Crystal record: LuZr2N3 (I4/mmm)

LuZr2N3 was derived from YZr2N3 (I4/mmm) by replacing Y by Lu.

Our DFT code relaxed the cell in r2SCAN, with our DFT code's soft PAW datasets, plane waves to 500 eV, Gaussian smearing of 0.1 eV. A copy was also relaxed with PBEsol (our DFT code).

Computing times, on virtual CPUs of a shared AMD EPYC server
Method | k-points | One run
r2SCAN (our DFT code) | 11×11×11 | 55 s on 1 CPU
PBEsol (our DFT code) | 11×11×11 | 37 s on 1 CPU
r2SCAN-L (VASP) | 11×11×11 | not given
r2SCAN+SOC (our DFT code) | 11×11×11 | 1.8 min on 1 CPU
HSE06 (our DFT code) | 9×9×9 | 51 s on 6 CPUs
HSE12 (our DFT code) | 9×9×9 | 66 s on 6 CPUs
One run is the wall time to compute the 6-atom cell from scratch, at fixed geometry with those k-points, plus any analysis of its bands, orbitals and charges, which differs between methods.

The plasma energy is the unscreened one, from the bands' slopes on the Fermi surface, which was sampled on a fine grid of its own, and not on the k-mesh. It is not the plasmon's energy, which is shifted by transitions between bands. Among metals that have been measured, Drude fits to optical data mostly come within 10% of such values for simple and noble metals. They are up to about 40% lower for transition metals and their compounds, and lower still for strongly correlated ones. The mean over directions is a root mean square. The resistivity is only the part that phonons cause in a perfect, ordered crystal, by the Boltzmann equation with harmonic phonons and no thermal expansion. In tests, half of 74 compounds measured 1.1 to 2 times r2SCAN's value, or 1.2 to 2.1 times PBEsol's, in part from their defects. A quarter measured more, carbides often several times as much, and a few about a third less than was computed. The mean over directions is the inverse of the mean conductivity, and is near a polycrystal's value.

Method | Formation energy (eV/atom) | Volume per atom (Å³) | Resistivity from phonons at 300 K (mean over directions), in μΩ cm | Drude plasma energy (mean over directions), in eV
r2SCAN | −1.997 | 12.37 | 19.5 | 6.63
PBEsol | −1.946 | 12.10 | 14.9 | 6.71

It has no band gap in r2SCAN, and the states at the Fermi level are mainly Zr d. It has none in HSE06 or HSE12 either.

At 0 K, r2SCAN finds no imaginary vibration in a supercell of 384 atoms.

The crystal is tetragonal (I4/mmm). Its primitive cell in POSCAR format:
LuZr2N3
1.0
0 -3.2699 0
-3.2699 0 0
1.6349 -1.6349 -6.942
N Lu Zr
3 1 2
Direct
0.5 0.5 0
0.1677 0.8323 0.6645
0.8323 0.1677 0.3355
0 0 0
0.3327 0.6673 0.3347
0.6673 0.3327 0.6653